Relaxed structures: Ti3TaC

One point defect at a time was put into Ti3TaC: C vacancy; Ti vacancy (13-fold site); Ta vacancy. The perfect cell has 30 atoms. Its lattice was held, and the atoms relaxed.

Ti3TaC (C2/m), relaxed in r2SCAN:
{"group": "C2/m", "cell": {"a": 9.676, "b": 4.248, "c": 8.164, "beta": 115.63}, "sites": [["C", "4i", 0.125, 0, 0.9362], ["Ta", "4i", 0.1358, 0.5, 0.4535], ["Ti", "4i", 0.113, 0, 0.1872], ["Ti", "4i", 0.122, 0, 0.6758], ["Ti", "4i", 0.1348, 0.5, 0.9356]]}

Ti3TaC (C2/m), relaxed in PBEsol:
{"group": "C2/m", "cell": {"a": 9.602, "b": 4.221, "c": 8.055, "beta": 115.44}, "sites": [["C", "4i", 0.1249, 0, 0.9361], ["Ta", "4i", 0.1345, 0.5, 0.4525], ["Ti", "4i", 0.1132, 0, 0.1888], ["Ti", "4i", 0.1243, 0, 0.6758], ["Ti", "4i", 0.1352, 0.5, 0.9363]]}

A neutral C vacancy in Ti3TaC (C2/m), 30-atom cell, relaxed in r2SCAN:
29
Lattice="-4.838 -6.3715 0.0042 -4.838 6.3715 0.0042 3.5249 0 -7.3633" pbc="T T T"
Ti -2.822 -4.241 -6.902
C -2.777 -2.108 -6.898
C 2.154 0 -6.914
C -2.777 2.108 -6.898
Ti -2.822 4.241 -6.902
Ti -2.821 0 -6.838
Ti -0.889 -2.08 -5.967
Ti -0.889 2.08 -5.967
Ti -5.706 0 -5.923
Ti -3.676 -2.104 -4.992
Ti 1.239 0 -5.002
Ti -3.676 2.104 -4.992
Ta -1.61 -4.247 -4.022
Ta -1.602 0 -4.01
Ta -1.61 4.247 -4.022
Ta -4.525 -4.294 -3.279
Ta -4.574 0 -3.338
Ta -4.525 4.294 -3.279
Ti -2.499 -2.125 -2.388
Ti -7.431 0 -2.374
Ti -2.499 2.125 -2.388
Ti -5.289 -2.054 -1.366
Ti -0.393 0 -1.407
Ti -5.289 2.054 -1.366
Ti -3.322 -4.216 -0.505
C -3.404 -2.113 -0.468
Ti -3.264 0 -0.477
C -3.404 2.113 -0.468
Ti -3.322 4.216 -0.505

A neutral C vacancy in Ti3TaC (C2/m), 30-atom cell, relaxed in PBEsol:
29
Lattice="-4.801 -6.3308 -0.0106 -4.801 6.3308 -0.0106 3.4755 0 -7.2663" pbc="T T T"
Ti -2.826 -4.213 -6.832
C -2.776 -2.095 -6.826
Ti -2.82 0 -6.772
C 2.119 0 -6.824
C -2.776 2.095 -6.826
Ti -2.826 4.213 -6.832
Ti -0.908 -2.081 -5.889
Ti -5.676 0 -5.867
Ti -0.908 2.081 -5.889
Ti -3.68 -2.1 -4.942
Ti 1.183 0 -4.946
Ti -3.68 2.1 -4.942
Ta -1.618 -4.225 -3.985
Ta -1.606 0 -3.98
Ta -1.618 4.225 -3.985
Ta -4.487 -4.258 -3.253
Ta -4.537 0 -3.304
Ta -4.487 4.258 -3.253
Ti -2.459 -2.112 -2.365
Ti -7.378 0 -2.367
Ti -2.459 2.112 -2.365
Ti -5.245 -2.045 -1.377
Ti -0.4 0 -1.407
Ti -5.245 2.045 -1.377
Ti -3.301 -4.191 -0.502
C -3.38 -2.1 -0.472
Ti -3.241 0 -0.476
C -3.38 2.1 -0.472
Ti -3.301 4.191 -0.502

A neutral Ti vacancy (13-fold site) in Ti3TaC (C2/m), 30-atom cell, relaxed in r2SCAN:
29
Lattice="-4.838 -6.3715 0.0042 -4.838 6.3715 0.0042 3.5249 0 -7.3633" pbc="T T T"
C -2.759 -2.108 -6.922
Ti -2.843 0 -6.926
C 2.096 0 -6.899
C -2.759 2.108 -6.922
Ti -2.853 -4.245 -6.837
Ti -2.853 4.245 -6.837
Ti -0.9 -2.155 -5.969
Ti -5.732 0 -5.966
Ti -0.9 2.155 -5.969
Ti -3.647 -2.101 -4.969
Ti -3.647 2.101 -4.969
Ti 1.296 0 -4.863
Ta -1.575 0 -4.053
Ta -1.664 -4.291 -3.989
Ta -1.664 4.291 -3.989
Ta -4.596 -4.198 -3.354
Ta -4.596 4.198 -3.354
Ta -4.596 0 -3.333
Ti -2.514 -2.106 -2.384
Ti -2.514 2.106 -2.384
Ti -5.227 -2.138 -1.376
Ti -0.392 0 -1.408
Ti -5.227 2.138 -1.376
Ti -3.277 -4.269 -0.557
Ti -3.277 4.269 -0.557
C -8.239 0 -0.453
C -3.386 -2.127 -0.448
Ti -3.303 0 -0.431
C -3.386 2.127 -0.448

A neutral Ti vacancy (13-fold site) in Ti3TaC (C2/m), 30-atom cell, relaxed in PBEsol:
29
Lattice="-4.801 -6.3308 -0.0106 -4.801 6.3308 -0.0106 3.4755 0 -7.2663" pbc="T T T"
Ti -2.832 0 -6.876
Ti -2.847 -4.219 -6.77
C -2.753 -2.099 -6.839
C 2.068 0 -6.811
C -2.753 2.099 -6.839
Ti -2.847 4.219 -6.77
Ti -0.915 -2.15 -5.886
Ti -5.693 0 -5.922
Ti -0.915 2.15 -5.886
Ti -3.671 -2.075 -4.923
Ti -3.671 2.075 -4.923
Ti 1.24 0 -4.809
Ta -1.591 0 -4.016
Ta -1.69 -4.297 -3.929
Ta -1.69 4.297 -3.929
Ta -4.568 -4.169 -3.324
Ta -4.585 0 -3.288
Ta -4.568 4.169 -3.324
Ti -2.472 -2.095 -2.365
Ti -2.472 2.095 -2.365
Ti -5.184 -2.124 -1.385
Ti -0.383 0 -1.408
Ti -5.184 2.124 -1.385
Ti -3.245 -4.242 -0.566
Ti -3.245 4.242 -0.566
C -3.358 -2.115 -0.452
C -8.159 0 -0.503
C -3.358 2.115 -0.452
Ti -3.276 0 -0.428

A neutral Ta vacancy in Ti3TaC (C2/m), 30-atom cell, relaxed in r2SCAN:
29
Lattice="-4.838 -6.3715 0.0042 -4.838 6.3715 0.0042 3.5249 0 -7.3633" pbc="T T T"
C -2.77 -2.118 -6.859
Ti -2.849 0 -6.919
C 2.078 0 -6.89
C -2.77 2.118 -6.859
Ti -2.883 -4.231 -6.822
Ti -2.883 4.231 -6.822
Ti -0.9 -2.13 -5.975
Ti -5.736 0 -5.989
Ti -0.9 2.13 -5.975
Ti 1.184 0 -4.969
Ti -3.672 -1.935 -4.942
Ti -3.672 1.935 -4.942
Ta -1.603 -4.226 -4.054
Ta -1.603 4.226 -4.054
Ta -1.554 0 -4.003
Ta -4.487 -4.191 -3.38
Ta -4.487 4.191 -3.38
Ti -2.429 -2.188 -2.368
Ti -7.312 0 -2.383
Ti -2.429 2.188 -2.368
Ti -5.298 -2.122 -1.369
Ti -0.439 0 -1.404
Ti -5.298 2.122 -1.369
Ti -3.314 -4.247 -0.465
C -3.42 -2.103 -0.502
C -8.261 0 -0.5
Ti -3.285 0 -0.466
C -3.42 2.103 -0.502
Ti -3.314 4.247 -0.465

A neutral Ta vacancy in Ti3TaC (C2/m), 30-atom cell, relaxed in PBEsol:
29
Lattice="-4.801 -6.3308 -0.0106 -4.801 6.3308 -0.0106 3.4755 0 -7.2663" pbc="T T T"
Ti -2.846 0 -6.854
Ti -2.883 -4.205 -6.751
C -2.778 -2.106 -6.784
C 2.044 0 -6.804
C -2.778 2.106 -6.784
Ti -2.883 4.205 -6.751
Ti -0.924 -2.099 -5.897
Ti -5.713 0 -5.931
Ti -0.924 2.099 -5.897
Ti -3.689 -1.884 -4.882
Ti 1.138 0 -4.899
Ti -3.689 1.884 -4.882
Ta -1.611 -4.186 -4.022
Ta -1.57 0 -3.964
Ta -1.611 4.186 -4.022
Ta -4.447 -4.153 -3.354
Ta -4.447 4.153 -3.354
Ti -7.202 0 -2.381
Ti -2.401 -2.165 -2.343
Ti -2.401 2.165 -2.343
Ti -5.253 -2.094 -1.381
Ti -0.43 0 -1.404
Ti -5.253 2.094 -1.381
Ti -3.296 -4.219 -0.467
C -3.394 -2.094 -0.497
C -8.192 0 -0.529
Ti -3.256 0 -0.486
C -3.394 2.094 -0.497
Ti -3.296 4.219 -0.467
